Relaxed structures: IrCo2

In IrCo2, every Ir atom was replaced by Ru, Rh or Pd. Each began in the structure of IrCo2, and the atoms and the lattice relaxed within its symmetry.

RuCo2 (C2/m), spin-polarized, relaxed in PBE (VASP):
{"group": "C2/m", "cell": {"a": 11.076, "b": 2.585, "c": 5.114, "beta": 102.78}, "sites": [["Co", "2a", 0, 0, 0], ["Co", "2c", 0, 0, 0.5], ["Co", "4i", 0.163, 0.5, 0.3373], ["Ru", "4i", 0.1654, 0.5, 0.8307]]}

PdCo2 (C2/m), spin-polarized, relaxed in PBE (VASP):
{"group": "C2/m", "cell": {"a": 11.222, "b": 2.627, "c": 5.24, "beta": 102.77}, "sites": [["Co", "2a", 0, 0, 0], ["Co", "2c", 0, 0, 0.5], ["Co", "4i", 0.1566, 0.5, 0.3279], ["Pd", "4i", 0.1638, 0.5, 0.8205]]}
